Trigonal SnGeS2Se2 from first principles

This crystal was modelled from SnPtS2Se2 (P-3m1; itself made from PtSe2 by substitution) by replacing Pt by Ge.

How was it computed?
We optimised the atoms and lattice with plane-wave PBE+D3(BJ) in VASP, keeping the symmetry.

Computing times, on virtual CPUs of a shared server
Method | k-points | One run
PBE+D3(BJ) (VASP) | 12×12×4 | 3.4 min on 1 CPU
One run is the wall time to compute the 6-atom cell from scratch, at fixed geometry with those k-points, plus any analysis of its bands, orbitals and charges, which differs between methods.

The formation energy's elemental references include the S8 molecule.

Where are the atoms?
The crystal is trigonal (P-3m1). Its primitive cell in JSON:
{"lattice_angstrom": [[1.8169, -3.147, 0.0], [1.8169, 3.147, 0.0], [0.0, 0.0, 11.7947]], "species": ["S", "S", "Se", "Se", "Sn", "Ge"], "fractional": [[0.6667, 0.3333, 0.1265], [0.3333, 0.6667, 0.8735], [0.3333, 0.6667, 0.3726], [0.6667, 0.3333, 0.6274], [0.0, 0.0, 0.0], [0.0, 0.0, 0.5]]}

Sn has 6 S at 2.57 Å; Ge has 6 Se at 2.58 Å.

What does the calculation predict?
Property | PBE+D3(BJ)
Band gap (eV) | 0.07
Formation energy (eV/atom) | −0.337
Volume per atom (Å³) | 22.48